Orthorhombic Pt4Al5Ge from first principles

Pt4Al5Ge was modelled from Ru2Al3 (I4/mmm) by replacing 16.7% of the Al by Ge in an ordered pattern, then replacing Ru by Pt.

r2SCAN: meta-GGA DFT (VASP), gave the structure
PET-OMAD-S: machine-learned potential, relaxed for itself

Computing times, on virtual CPUs of a shared Intel Xeon server
Method | k-points | One run
r2SCAN (VASP) | 7×7×7 | not given
r2SCAN (GPAW) | 7×7×7 | 3.3 min on 8 CPUs
LAK (VASP) | 7×7×7 | not given
rMS-RPBEl (VASP) | 7×7×7 | not given
PET-OMAD-S | n/a | under 1 s on 1 CPU
One run is the wall time to compute the 10-atom cell from scratch, at fixed geometry with those k-points, plus any analysis of its bands, orbitals and charges, which differs between methods.

A machine-learned potential finds that this structure, once disturbed, distorts and gains at least 42 meV per atom. The density of states is a broadened average over interpolated bands, and can be 20% or more from the value at the Fermi level itself.

The crystal is orthorhombic (Cmmm). Its primitive cell in extended XYZ format, in Å:
10
Lattice="-3.3544 3.3544 0 -3.3321 -3.3321 0 1.666 1.666 6.7805" pbc="T T T"
Ge 0 0 0
Al -3.343 0.011 0
Al 0 0 2.626
Al -3.343 0.011 2.648
Al -1.677 1.677 4.132
Al -1.666 -1.666 4.154
Pt 0 0 5.207
Pt -3.343 0.011 5.22
Pt -1.677 1.677 1.56
Pt -1.666 -1.666 1.573

Property | r2SCAN | PET-OMAD-S
Formation energy (eV/atom) | −0.708 | −0.678
Volume per atom (Å³) | 15.16 | 15.10
Density of states at E_F (states/eV per atom) | 0.28 | n/a

It has no band gap in r2SCAN.

At 0 K, PET-OMAD-S finds it unstable, with imaginary vibration at the zone centre (down to 84i cm⁻¹).